Relaxed structures: Al4TeSeS2

In Al4TeSeS2, one Al atom in 16 (site 1 of 4) was replaced by Ge or Hg. All runs used one cell of 32 atoms, in which the atoms and the lattice relaxed.

Ge substituting for Al (site 1 of 4) in Al4TeSeS2 (P3m1), 1 in 16, spin-polarized, relaxed in PBE+D3(BJ) (Quantum ESPRESSO):
{"group": "P3m1", "cell": {"a": 7.459, "c": 16.118}, "sites": [["Al", "1a", 0, 0, 0.1673], ["Al", "1c", "2/3", "1/3", 0.6602], ["Al", "1c", "2/3", "1/3", 0.8185], ["Al", "3d", 0.1663, 0.3326, 0.8182], ["Al", "3d", 0.1664, 0.3328, 0.6599], ["Al", "3d", 0.503, 0.006, 0.3296], ["Al", "3d", 0.5031, 0.0062, 0.1722], ["Ge", "1a", 0, 0, 0.3269], ["S", "1a", 0, 0, 0.5986], ["S", "1c", "2/3", "1/3", 0.1081], ["S", "3d", 0.0001, 0.5001, 0.5992], ["S", "3d", 0.1665, 0.333, 0.1127], ["Se", "1c", "2/3", "1/3", 0.406], ["Se", "3d", 0.1693, 0.3387, 0.4021], ["Te", "1a", 0, 0, 0.9085], ["Te", "3d", 0.0005, 0.5002, 0.908]]}

Hg substituting for Al (site 1 of 4) in Al4TeSeS2 (P3m1), 1 in 16, relaxed in PBE+D3(BJ) (Quantum ESPRESSO):
{"group": "P3m1", "cell": {"a": 7.473, "c": 15.981}, "sites": [["Al", "1a", 0, 0, 0.1555], ["Al", "1c", "2/3", "1/3", 0.6573], ["Al", "1c", "2/3", "1/3", 0.8172], ["Al", "3d", 0.0062, 0.5031, 0.1769], ["Al", "3d", 0.0163, 0.5081, 0.3387], ["Al", "3d", 0.1671, 0.3342, 0.6567], ["Al", "3d", 0.1681, 0.3362, 0.8167], ["Hg", "1a", 0, 0, 0.3087], ["S", "1a", 0, 0, 0.5984], ["S", "1c", "2/3", "1/3", 0.1191], ["S", "3d", 0.1705, 0.341, 0.1064], ["S", "3d", 0.5005, 0.0009, 0.5974], ["Se", "1c", "2/3", "1/3", 0.3978], ["Se", "3d", 0.1676, 0.3351, 0.4107], ["Te", "1a", 0, 0, 0.9071], ["Te", "3d", 0.5003, 0.0005, 0.9095]]}
